Relaxed structures: Cu2O

In strained Cu2O, one Cu atom in 16 was replaced by Mg, Mn or Zn. All runs used one cell of 24 atoms, in which the atoms and the lattice normal to the strained plane relaxed.

Cu2O (P42/nnm), under -1.5% of biaxial strain in the (001) plane, relaxed in PBEsol:
{"group": "P4_2/nnm", "origin": 2, "cell": {"a": 4.169, "c": 4.316}, "sites": [["Cu", "4f", 0, 0, 0], ["O", "2b", 0.25, 0.75, 0.75]]}

Mg substituting for Cu in Cu2O (P42/nnm), under -1.5% of biaxial strain in the (001) plane, 1 in 16, relaxed in PBEsol:
{"group": "C2/m", "cell": {"a": 8.81, "b": 11.791, "c": 7.338, "beta": 126.54}, "sites": [["Cu", "2c", 0, 0, 0.5], ["Cu", "4e", 0.25, 0.25, 0], ["Cu", "4h", 0, 0.2468, 0.5], ["Cu", "4i", 0.2385, 0, 0.9914], ["Cu", "8j", 0.1162, 0.1252, 0.2433], ["Cu", "8j", 0.1268, 0.3749, 0.2496], ["Mg", "2d", 0, 0.5, 0.5], ["O", "4i", 0.2397, 0, 0.2426], ["O", "4i", 0.2482, 0, 0.7488], ["O", "8j", 0.0016, 0.252, 0.751]]}

Mn substituting for Cu in Cu2O (P42/nnm), under -1.5% of biaxial strain in the (001) plane, 1 in 16, spin-polarized, relaxed in PBEsol:
{"group": "C2/m", "cell": {"a": 8.712, "b": 11.791, "c": 7.089, "beta": 123.9}, "sites": [["Cu", "2d", 0, 0.5, 0.5], ["Cu", "4e", 0.25, 0.25, 0], ["Cu", "4h", 0, 0.2513, 0.5], ["Cu", "4i", 0.2476, 0.5, 0.003], ["Cu", "8j", 0.1267, 0.1256, 0.2538], ["Cu", "8j", 0.1273, 0.3758, 0.2513], ["Mn", "2c", 0, 0, 0.5], ["O", "4i", 0.0056, 0, 0.7678], ["O", "4i", 0.0059, 0.5, 0.7611], ["O", "8j", 0.2445, 0.2505, 0.7393]]}

Zn substituting for Cu in Cu2O (P42/nnm), under -1.5% of biaxial strain in the (001) plane, 1 in 16, relaxed in PBEsol:
{"group": "C2/m", "cell": {"a": 8.768, "b": 11.791, "c": 7.099, "beta": 123.99}, "sites": [["Cu", "2c", 0, 0, 0.5], ["Cu", "4e", 0.25, 0.25, 0], ["Cu", "4h", 0, 0.2559, 0.5], ["Cu", "4i", 0.2347, 0, 0.9858], ["Cu", "8j", 0.1122, 0.1246, 0.2393], ["Cu", "8j", 0.1219, 0.3783, 0.2553], ["O", "4i", 0.2433, 0, 0.2504], ["O", "4i", 0.2437, 0, 0.7341], ["O", "8j", 0.0079, 0.2525, 0.7625], ["Zn", "2d", 0, 0.5, 0.5]]}
